Relaxed structures: Ba2HfS4

One point defect at a time was put into Ba2HfS4: S vacancy (site 3 of 3); Hf-on-Ba antisite (6-fold site). The perfect cell has 28 atoms. Its lattice was held, and the atoms relaxed.

Ba2HfS4 (P21/m), relaxed in HSE06:
{"group": "P2_1/m", "cell": {"a": 7.272, "b": 7.079, "c": 8.835, "beta": 108.71}, "sites": [["Ba", "2e", 0.207, 0.75, 0.0479], ["Ba", "2e", 0.2728, 0.75, 0.5667], ["Hf", "2e", 0.2375, 0.25, 0.8008], ["S", "2e", 0.4158, 0.25, 0.0769], ["S", "2e", 0.4365, 0.25, 0.6337], ["S", "4f", 0.013, 0.5039, 0.739]]}

Ba2HfS4 (P21/m), relaxed in PBEsol:
{"group": "P2_1/m", "cell": {"a": 7.123, "b": 6.856, "c": 8.787, "beta": 109.03}, "sites": [["Ba", "2e", 0.209, 0.75, 0.0488], ["Ba", "2e", 0.2765, 0.75, 0.5679], ["Hf", "2e", 0.231, 0.25, 0.7988], ["S", "2e", 0.4091, 0.25, 0.0776], ["S", "2e", 0.4309, 0.25, 0.63], ["S", "4f", 0.0027, 0.5099, 0.7353]]}

Ba2HfS4 (P21/m), relaxed in r2SCAN+rVV10:
{"group": "P2_1/m", "cell": {"a": 7.151, "b": 6.94, "c": 8.874, "beta": 109.11}, "sites": [["Ba", "2e", 0.2081, 0.75, 0.0475], ["Ba", "2e", 0.2803, 0.75, 0.5693], ["Hf", "2e", 0.2282, 0.25, 0.7973], ["S", "2e", 0.4036, 0.25, 0.075], ["S", "2e", 0.4299, 0.25, 0.6313], ["S", "4f", 0.0015, 0.5082, 0.7342]]}

A neutral S vacancy (site 3 of 3) in Ba2HfS4 (P21/m), 28-atom cell, relaxed in HSE06:
27
Lattice="4.433 0 8.37 -7.2717 7.0791 -0.0037 -7.2717 -7.0791 -0.0037" pbc="T T T"
Ba -5.899 -1.498 0.362
Ba -6.06 5.449 0.381
S -11.734 1.322 0.547
S -4.178 1.177 0.8
Hf -9.72 -1.831 1.517
Hf -2.346 -1.666 1.69
S -8.306 0.06 1.877
S -8.129 -3.441 2.194
S -0.87 0.131 2.261
S -8.134 3.665 2.286
S -4.285 -2.04 3.022
S -4.256 5.149 3.045
Ba -10.512 1.891 3.552
Ba -3.16 1.94 3.668
Ba -6.912 -1.71 4.695
Ba 0.36 -1.394 4.799
S -5.857 -5.332 5.343
S -5.827 1.433 5.307
S -9.306 -0.003 6.035
S -1.836 -3.413 6.243
S -1.941 0.49 6.29
Hf -7.775 1.716 6.63
Hf -0.286 2.067 7.008
S -6.062 -2.622 7.715
S 1.79 -2.012 7.719
Ba -4.19 2.099 7.949
Ba -4.05 -5.235 7.992

A neutral S vacancy (site 3 of 3) in Ba2HfS4 (P21/m), 28-atom cell, relaxed in PBEsol:
27
Lattice="4.298 0 8.2864 -7.1228 6.8561 0.0347 -7.1228 -6.8561 0.0347" pbc="T T T"
Ba -5.812 -1.559 0.384
Ba -5.967 5.31 0.466
S -11.574 1.36 0.593
S -3.937 0.931 0.849
Hf -9.517 -1.755 1.563
Hf -2.354 -1.476 1.641
S -8.093 0.111 1.92
S -7.937 -3.354 2.244
S -0.772 0.199 2.297
S -8.016 3.593 2.298
S -4.221 -1.96 3.041
S -4.165 5.031 3.086
Ba -10.329 1.833 3.558
Ba -3.087 1.878 3.688
Ba -6.764 -1.682 4.701
Ba 0.311 -1.405 4.747
S -5.797 -5.158 5.326
S -5.744 1.416 5.256
S -9.17 -0.083 6.01
S -1.926 -3.278 6.106
S -1.974 0.473 6.309
Hf -7.687 1.669 6.571
Hf -0.26 1.957 7.041
S 1.756 -1.924 7.584
S -6.053 -2.609 7.72
Ba -3.943 -5.076 7.945
Ba -4.179 2.064 7.918

A neutral S vacancy (site 3 of 3) in Ba2HfS4 (P21/m), 28-atom cell, relaxed in r2SCAN:
27
Lattice="4.3824 0 8.3908 -7.2337 7.0393 0.0201 -7.2337 -7.0393 0.0201" pbc="T T T"
Ba -5.84 -1.521 0.383
Ba -6.013 5.404 0.407
S -11.725 1.41 0.577
S -4.291 1.298 0.817
Hf -9.629 -1.842 1.557
Hf -2.274 -1.708 1.76
S -8.229 0.048 1.922
S -8.059 -3.468 2.225
S -0.852 0.117 2.311
S -8.04 3.577 2.352
S -4.232 -1.99 3.077
S -4.203 5.176 3.073
Ba -10.496 1.812 3.592
Ba -3.179 1.897 3.686
Ba -6.877 -1.711 4.733
Ba 0.381 -1.444 4.841
S -5.853 1.513 5.337
S -5.877 -5.287 5.351
S -9.298 -0.037 6.085
S -1.909 -3.389 6.244
S -1.981 0.445 6.298
Hf -7.806 1.719 6.666
Hf -0.351 2.052 6.99
S -6.014 -2.544 7.749
S 1.823 -1.92 7.789
Ba -4.094 -5.265 8.036
Ba -4.196 2.066 7.993

A neutral Hf-on-Ba antisite (6-fold site) in Ba2HfS4 (P21/m), 28-atom cell, spin-polarized, relaxed in HSE06:
28
Lattice="4.433 0 8.37 -7.2717 7.0791 -0.0037 -7.2717 -7.0791 -0.0037" pbc="T T T"
Ba -5.698 5.309 0.414
Hf -5.887 -1.77 0.59
S -11.566 1.259 0.672
S -4.294 2.281 0.676
Hf -9.248 -1.77 1.297
Hf -2.59 -1.77 1.668
S -7.619 -3.462 1.825
S -7.619 -0.078 1.825
S -1.129 0.04 2.215
S -8.4 3.5 2.211
S -4.629 -1.77 2.875
S -11.025 -1.77 2.962
Ba -10.538 1.446 3.56
Ba -3.266 2.093 3.564
Ba -7.087 -1.77 4.603
Ba 0.119 -1.77 4.831
S 1.309 1.418 5.326
S -5.962 2.122 5.323
S -9.235 0.071 6.176
S -1.964 3.468 6.18
S -1.985 -3.371 6.732
S -1.985 -0.169 6.732
Hf -0.507 1.688 6.849
Hf -7.779 1.852 6.845
S -5.59 -1.77 7.429
S 0.958 -1.77 7.83
Ba -4.164 -5.297 7.933
Ba -4.164 1.757 7.933

A neutral Hf-on-Ba antisite (6-fold site) in Ba2HfS4 (P21/m), 28-atom cell, spin-polarized, relaxed in PBEsol:
28
Lattice="4.298 0 8.2864 -7.1228 6.8561 0.0347 -7.1228 -6.8561 0.0347" pbc="T T T"
Ba -5.662 5.142 0.492
Hf -5.75 -1.714 0.551
S -4.22 2.211 0.744
S -11.343 1.217 0.778
Hf -9.136 -1.714 1.407
Hf -2.476 -1.714 1.644
S -7.412 -3.346 1.825
S -7.412 -0.082 1.825
S -1.022 0.076 2.199
S -8.145 3.352 2.234
S -4.513 -1.714 2.839
S -10.869 -1.714 3.099
Ba -10.346 1.494 3.635
Ba -3.223 1.934 3.6
Ba -6.927 -1.714 4.632
Ba 0.183 -1.714 4.745
S -5.91 -5.359 5.263
S -5.91 1.931 5.263
S -9.147 0.009 6.201
S -2.024 3.419 6.167
S -2.006 -3.233 6.647
S -2.006 -0.195 6.647
Hf -0.556 1.668 6.814
Hf -7.679 1.76 6.849
S -5.509 -1.714 7.433
S 0.926 -1.714 7.721
Ba -4.148 -5.104 7.88
Ba -4.148 1.676 7.88

A neutral Hf-on-Ba antisite (6-fold site) in Ba2HfS4 (P21/m), 28-atom cell, spin-polarized, relaxed in r2SCAN:
28
Lattice="4.3824 0 8.3908 -7.2337 7.0393 0.0201 -7.2337 -7.0393 0.0201" pbc="T T T"
Ba -5.71 5.279 0.465
Hf -5.845 -1.76 0.595
S -11.55 1.287 0.717
S -4.316 2.233 0.697
Hf -9.205 -1.76 1.383
Hf -2.533 -1.76 1.677
S -7.563 -3.448 1.863
S -7.563 -0.072 1.863
S -1.073 0.044 2.222
S -8.306 3.476 2.242
S -4.572 -1.76 2.888
S -10.99 -1.76 3.045
Ba -10.505 1.504 3.625
Ba -3.271 2.016 3.605
Ba -7.028 -1.76 4.679
Ba 0.176 -1.76 4.83
S -5.98 -5.542 5.341
S -5.98 2.022 5.341
S -9.252 0.043 6.235
S -2.018 3.476 6.214
S -2.005 -3.351 6.72
S -2.005 -0.168 6.72
Hf -0.557 1.703 6.866
Hf -7.791 1.816 6.886
S -5.578 -1.76 7.53
S 0.97 -1.76 7.855
Ba -4.187 -5.255 7.976
Ba -4.187 1.735 7.976

A neutral Hf-on-Ba antisite (6-fold site) in Ba2HfS4 (P21/m), 28-atom cell, spin-polarized, relaxed in r2SCAN+rVV10:
28
Lattice="4.3011 0 8.3564 -7.1511 6.9396 0.047 -7.1511 -6.9396 0.047" pbc="T T T"
Ba -5.673 5.205 0.514
Hf -5.766 -1.735 0.587
S -4.294 2.174 0.736
S -11.445 1.296 0.783
Hf -9.104 -1.735 1.455
Hf -2.474 -1.735 1.668
S -7.445 -3.412 1.889
S -7.445 -0.058 1.889
S -1.01 0.056 2.219
S -8.161 3.414 2.266
S -4.498 -1.735 2.898
S -10.88 -1.735 3.126
Ba -3.252 1.912 3.64
Ba -10.404 1.558 3.687
Ba -6.945 -1.735 4.718
Ba 0.22 -1.735 4.784
S -5.961 -5.389 5.325
S -5.961 1.919 5.325
S -2.065 3.456 6.221
S -9.216 0.014 6.268
S -2.043 -3.293 6.649
S -2.043 -0.177 6.649
Hf -0.601 1.689 6.854
Hf -7.752 1.781 6.901
S -5.538 -1.735 7.561
S 0.961 -1.735 7.803
Ba -4.186 -5.171 7.971
Ba -4.186 1.701 7.971
